Relaxed structures: ZnAl6SnN8

One point defect at a time was put into ZnAl6SnN8: N vacancy (site 2 of 6); N vacancy (site 3 of 6); N vacancy (site 4 of 6). The perfect cell has 32 atoms. Its lattice was held, and the atoms relaxed.

A neutral N vacancy (site 2 of 6) in ZnAl6SnN8 (Pm), 32-atom cell, spin-polarized, relaxed in PBE (VASP):
31
Lattice="-5.1576 0 -5.5361 5.1756 0 -5.5464 5.1666 -6.3727 -0.0052" pbc="T T T"
N 0.683 -1.568 -10.158
Al 5.215 -6.361 -9.265
N 3.274 -3.202 -9.329
Sn 7.697 -6.32 -7.452
N 0.532 -3.18 -7.413
Zn 2.573 -3.163 -7.401
N 5.652 -3.179 -7.371
Sn -2.527 -0.006 -7.361
N 0.38 -0.024 -7.339
Al -0.018 -4.728 -6.523
Al 5.133 -4.725 -6.415
N -1.911 -1.66 -6.36
Al -0.027 -1.684 -6.42
N 3.267 -1.552 -6.387
Al 5.149 -1.605 -6.444
N 3.231 -4.744 -6.307
N 5.851 -4.772 -4.621
Al 7.784 -4.735 -4.634
Al -2.563 -1.66 -4.623
N 0.694 -1.632 -4.612
Al 2.62 -1.642 -4.645
Al 2.636 -4.772 -4.53
N 8.429 -6.364 -3.819
N 3.286 -3.175 -3.808
N -1.828 -0.064 -3.848
Al 0.071 -0.013 -3.772
Al 5.185 -3.177 -3.7
Al -0.029 -3.129 -3.632
N 5.685 -6.372 -1.88
Zn 2.53 -3.213 -1.904
N 3.294 -4.763 -0.816

A neutral N vacancy (site 3 of 6) in ZnAl6SnN8 (Pm), 32-atom cell, spin-polarized, relaxed in PBE (VASP):
31
Lattice="-5.1576 0 -5.5361 5.1756 0 -5.5464 5.1666 -6.3727 -0.0052" pbc="T T T"
N 0.668 -1.601 -10.157
N 3.273 -3.211 -9.354
Al 0.04 -0.02 -9.277
N 0.501 -3.222 -7.392
N 5.637 -3.179 -7.387
Zn 2.579 -3.129 -7.417
Sn -2.509 -0.057 -7.372
N 0.406 -0.033 -7.388
Sn 7.797 -6.055 -7.314
Al 5.142 -4.749 -6.457
Al 0.145 -4.758 -6.397
N 3.246 -4.758 -6.359
Al 0.003 -1.669 -6.437
Al 5.129 -1.619 -6.441
N 3.239 -1.491 -6.414
N -1.903 -1.732 -6.341
Al 2.59 -1.631 -4.667
N 0.695 -4.79 -4.569
Al 2.625 -4.756 -4.593
N 5.845 -4.789 -4.636
Al 7.759 -4.75 -4.575
Al -2.579 -1.647 -4.588
N 0.666 -1.617 -4.612
N 3.28 -3.172 -3.83
N -1.891 -0.022 -3.809
Al 0.022 -0.022 -3.756
N 3.256 -0.002 -3.846
Al -0.004 -3.194 -3.685
Al 5.174 -3.19 -3.697
Zn 2.496 -3.219 -1.954
N 5.678 -6.372 -1.858

A neutral N vacancy (site 4 of 6) in ZnAl6SnN8 (Pm), 32-atom cell, spin-polarized, relaxed in PBE (VASP):
31
Lattice="-5.1576 0 -5.5361 5.1756 0 -5.5464 5.1666 -6.3727 -0.0052" pbc="T T T"
N 0.651 -1.594 -10.15
N 3.281 -3.227 -9.32
Al 0.034 0 -9.248
Sn 2.612 0 -7.653
N 0.512 -3.184 -7.376
Zn 2.56 -3.163 -7.397
N 5.679 -3.189 -7.382
Sn -2.506 0 -7.343
N 0.374 0 -7.347
Al -0.014 -4.745 -6.459
Al 5.153 -1.628 -6.464
Al 5.174 -4.735 -6.415
Al 0.007 -1.638 -6.41
N 3.278 -1.549 -6.402
N 3.276 -4.749 -6.29
N -1.89 -1.623 -6.285
Al 7.787 -4.768 -4.663
Al 2.621 -1.604 -4.658
N 0.643 -4.779 -4.608
N 5.869 -4.751 -4.613
Al 2.524 -4.599 -4.623
Al -2.642 -1.774 -4.618
N 0.702 -1.622 -4.608
N 3.272 -3.146 -3.778
Al 0.13 0 -3.769
N 3.251 0 -3.799
Al 0.002 -3.177 -3.659
Al 5.168 -3.196 -3.665
Zn 2.551 -3.21 -1.856
N 0.54 0 -1.86
N 3.269 -4.823 -0.861
